Relaxed structures: SnGe3C2

Hydrostatic pressure was applied to SnGe3C2. The atoms and the lattice relaxed at each pressure.

SnGe3C2 (P3m1), relaxed in LDA (VASP):
{"group": "P3m1", "cell": {"a": 3.584, "c": 9.019}, "sites": [["C", "1b", "1/3", "2/3", 0.2397], ["C", "1c", "2/3", "1/3", 0.6834], ["Ge", "1a", 0, 0, 0.3051], ["Ge", "1b", "1/3", "2/3", 0.0197], ["Ge", "1c", "2/3", "1/3", 0.902], ["Sn", "1a", 0, 0, 0.6002]]}

SnGe3C2 (P3m1), relaxed in r2SCAN-L (VASP):
{"group": "P3m1", "cell": {"a": 3.628, "c": 9.065}, "sites": [["C", "1b", "1/3", "2/3", 0.2383], ["C", "1c", "2/3", "1/3", 0.6841], ["Ge", "1a", 0, 0, 0.3049], ["Ge", "1b", "1/3", "2/3", 0.0181], ["Ge", "1c", "2/3", "1/3", 0.9029], ["Sn", "1a", 0, 0, 0.6017]]}

SnGe3C2 (P3m1), at 2.5 GPa, relaxed in r2SCAN (our DFT code):
{"group": "P3m1", "cell": {"a": 3.579, "c": 8.973}, "sites": [["C", "1b", "1/3", "2/3", 0.2388], ["C", "1c", "2/3", "1/3", 0.6841], ["Ge", "1a", 0, 0, 0.3049], ["Ge", "1b", "1/3", "2/3", 0.0187], ["Ge", "1c", "2/3", "1/3", 0.9028], ["Sn", "1a", 0, 0, 0.6007]]}

SnGe3C2 (P3m1), at 2.5 GPa, relaxed in PBEsol (our DFT code):
{"group": "P3m1", "cell": {"a": 3.561, "c": 8.981}, "sites": [["C", "1b", "1/3", "2/3", 0.2399], ["C", "1c", "2/3", "1/3", 0.6835], ["Ge", "1a", 0, 0, 0.305], ["Ge", "1b", "1/3", "2/3", 0.0204], ["Ge", "1c", "2/3", "1/3", 0.9015], ["Sn", "1a", 0, 0, 0.5998]]}

SnGe3C2 (P3m1), at 2.5 GPa, relaxed in LDA (VASP):
{"group": "P3m1", "cell": {"a": 3.554, "c": 8.968}, "sites": [["C", "1b", "1/3", "2/3", 0.2404], ["C", "1c", "2/3", "1/3", 0.6829], ["Ge", "1a", 0, 0, 0.3055], ["Ge", "1b", "1/3", "2/3", 0.0203], ["Ge", "1c", "2/3", "1/3", 0.9015], ["Sn", "1a", 0, 0, 0.5993]]}

SnGe3C2 (P3m1), at 2.5 GPa, relaxed in r2SCAN-L (VASP):
{"group": "P3m1", "cell": {"a": 3.593, "c": 9.001}, "sites": [["C", "1b", "1/3", "2/3", 0.2392], ["C", "1c", "2/3", "1/3", 0.6837], ["Ge", "1a", 0, 0, 0.3048], ["Ge", "1b", "1/3", "2/3", 0.019], ["Ge", "1c", "2/3", "1/3", 0.9028], ["Sn", "1a", 0, 0, 0.6006]]}

SnGe3C2 (P3m1), at 2.5 GPa, relaxed in HSE06 (our DFT code):
{"group": "P3m1", "cell": {"a": 3.572, "c": 8.956}, "sites": [["C", "1b", "1/3", "2/3", 0.2392], ["C", "1c", "2/3", "1/3", 0.683], ["Ge", "1a", 0, 0, 0.3053], ["Ge", "1b", "1/3", "2/3", 0.0186], ["Ge", "1c", "2/3", "1/3", 0.9025], ["Sn", "1a", 0, 0, 0.6014]]}

SnGe3C2 (P3m1), at 5 GPa, relaxed in r2SCAN (our DFT code):
{"group": "P3m1", "cell": {"a": 3.551, "c": 8.924}, "sites": [["C", "1b", "1/3", "2/3", 0.2395], ["C", "1c", "2/3", "1/3", 0.6837], ["Ge", "1a", 0, 0, 0.3052], ["Ge", "1b", "1/3", "2/3", 0.0191], ["Ge", "1c", "2/3", "1/3", 0.9024], ["Sn", "1a", 0, 0, 0.6]]}

SnGe3C2 (P3m1), at 5 GPa, relaxed in PBEsol (our DFT code):
{"group": "P3m1", "cell": {"a": 3.531, "c": 8.937}, "sites": [["C", "1b", "1/3", "2/3", 0.2406], ["C", "1c", "2/3", "1/3", 0.6832], ["Ge", "1a", 0, 0, 0.3054], ["Ge", "1b", "1/3", "2/3", 0.021], ["Ge", "1c", "2/3", "1/3", 0.9009], ["Sn", "1a", 0, 0, 0.599]]}

SnGe3C2 (P3m1), at 5 GPa, relaxed in LDA (VASP):
{"group": "P3m1", "cell": {"a": 3.525, "c": 8.927}, "sites": [["C", "1b", "1/3", "2/3", 0.2411], ["C", "1c", "2/3", "1/3", 0.6826], ["Ge", "1a", 0, 0, 0.3059], ["Ge", "1b", "1/3", "2/3", 0.0209], ["Ge", "1c", "2/3", "1/3", 0.901], ["Sn", "1a", 0, 0, 0.5986]]}

SnGe3C2 (P3m1), at 5 GPa, relaxed in r2SCAN-L (VASP):
{"group": "P3m1", "cell": {"a": 3.563, "c": 8.945}, "sites": [["C", "1b", "1/3", "2/3", 0.24], ["C", "1c", "2/3", "1/3", 0.6831], ["Ge", "1a", 0, 0, 0.3052], ["Ge", "1b", "1/3", "2/3", 0.0196], ["Ge", "1c", "2/3", "1/3", 0.9024], ["Sn", "1a", 0, 0, 0.5998]]}

SnGe3C2 (P3m1), at 5 GPa, relaxed in HSE06 (our DFT code):
{"group": "P3m1", "cell": {"a": 3.544, "c": 8.91}, "sites": [["C", "1b", "1/3", "2/3", 0.2399], ["C", "1c", "2/3", "1/3", 0.6827], ["Ge", "1a", 0, 0, 0.3055], ["Ge", "1b", "1/3", "2/3", 0.0192], ["Ge", "1c", "2/3", "1/3", 0.902], ["Sn", "1a", 0, 0, 0.6006]]}

SnGe3C2 (P3m1), at 7.5 GPa, relaxed in r2SCAN (our DFT code):
{"group": "P3m1", "cell": {"a": 3.525, "c": 8.881}, "sites": [["C", "1b", "1/3", "2/3", 0.2401], ["C", "1c", "2/3", "1/3", 0.6834], ["Ge", "1a", 0, 0, 0.3056], ["Ge", "1b", "1/3", "2/3", 0.0196], ["Ge", "1c", "2/3", "1/3", 0.9021], ["Sn", "1a", 0, 0, 0.5994]]}

SnGe3C2 (P3m1), at 7.5 GPa, relaxed in PBEsol (our DFT code):
{"group": "P3m1", "cell": {"a": 3.501, "c": 8.905}, "sites": [["C", "1b", "1/3", "2/3", 0.2412], ["C", "1c", "2/3", "1/3", 0.683], ["Ge", "1a", 0, 0, 0.3058], ["Ge", "1b", "1/3", "2/3", 0.0218], ["Ge", "1c", "2/3", "1/3", 0.9002], ["Sn", "1a", 0, 0, 0.5981]]}

SnGe3C2 (P3m1), at 7.5 GPa, relaxed in LDA (VASP):
{"group": "P3m1", "cell": {"a": 3.497, "c": 8.896}, "sites": [["C", "1b", "1/3", "2/3", 0.2416], ["C", "1c", "2/3", "1/3", 0.6824], ["Ge", "1a", 0, 0, 0.3063], ["Ge", "1b", "1/3", "2/3", 0.0216], ["Ge", "1c", "2/3", "1/3", 0.9003], ["Sn", "1a", 0, 0, 0.5978]]}

SnGe3C2 (P3m1), at 7.5 GPa, relaxed in r2SCAN-L (VASP):
{"group": "P3m1", "cell": {"a": 3.536, "c": 8.897}, "sites": [["C", "1b", "1/3", "2/3", 0.2406], ["C", "1c", "2/3", "1/3", 0.6827], ["Ge", "1a", 0, 0, 0.3056], ["Ge", "1b", "1/3", "2/3", 0.02], ["Ge", "1c", "2/3", "1/3", 0.902], ["Sn", "1a", 0, 0, 0.5992]]}

SnGe3C2 (P3m1), at 7.5 GPa, relaxed in HSE06 (our DFT code):
{"group": "P3m1", "cell": {"a": 3.517, "c": 8.874}, "sites": [["C", "1b", "1/3", "2/3", 0.2406], ["C", "1c", "2/3", "1/3", 0.6825], ["Ge", "1a", 0, 0, 0.3058], ["Ge", "1b", "1/3", "2/3", 0.0199], ["Ge", "1c", "2/3", "1/3", 0.9014], ["Sn", "1a", 0, 0, 0.5998]]}
